Hexagonal Y3Ni2ZnAl3 from first principles

This crystal was modelled from Y3Ni2CuAl3 (P-62m) by replacing Cu by Zn.

Method
VASP relaxed the cell in r2SCAN, with PBE PAW potentials (Al, Ni, Zn, Y_sv), a 500 eV cutoff, Gaussian smearing of 0.1 eV. A copy was also relaxed with PBEsol (VASP) and the machine-learned potential SevenNet-0.

Computing times, on virtual CPUs of a shared AMD EPYC server
Method | k-points | One run
r2SCAN (VASP) | 5×5×8 | not given
PBEsol (VASP) | 5×5×8 | not given
OFR2 (VASP) | 5×5×8 | not given
SevenNet-0 | n/a | under 1 s on 1 CPU
PBEsol+DMFT (w2dynamics) | 10×6×6 | 7.9 min on 8 CPUs
One run is the wall time to compute the 9-atom cell from scratch, at fixed geometry with those k-points, plus any analysis of its bands, orbitals and charges, which differs between methods. DMFT's k-points and times are for primitive cells, which can have fewer atoms, and one run covers its bands and all the iterations of its loop.

The properties listed below are for a state with no moment on Ni. The density of states is a broadened average over interpolated bands, and can be 20% or more from the value at the Fermi level itself.

Structure
Hexagonal, P-62m (No. 189), with a = 7.009 Å, c = 3.952 Å
Al 3g (0, 0.2447, 1/2)
Ni 2d (1/3, 2/3, 1/2)
Zn 1a (0, 0, 0)
Y 3f (0, 0.5792, 0)

Properties
Property | Method and value
Formation energy (eV/atom) | r2SCAN gives −0.549, PBEsol gives −0.536, SevenNet-0 gives −0.539
Volume per atom (Å³) | r2SCAN gives 18.69, PBEsol gives 18.25, SevenNet-0 gives 19.03
Bulk modulus (GPa) | SevenNet-0 gives 82
Density of states at E_F (states/eV per atom) | r2SCAN gives 0.52, PBEsol gives 0.55

It has no band gap in r2SCAN. Dynamical mean-field theory (PBEsol+DMFT in w2dynamics; U = 8.5 eV and J = 0.93 eV on Ni d) describes the paramagnet at 600 K. Such results depend on U and J. The paramagnet is a Fermi liquid. It has a mass enhancement of 1.1 and no large unscreened d moment.

Stability
At 0 K, SevenNet-0 finds no imaginary vibration in a supercell of 18 atoms.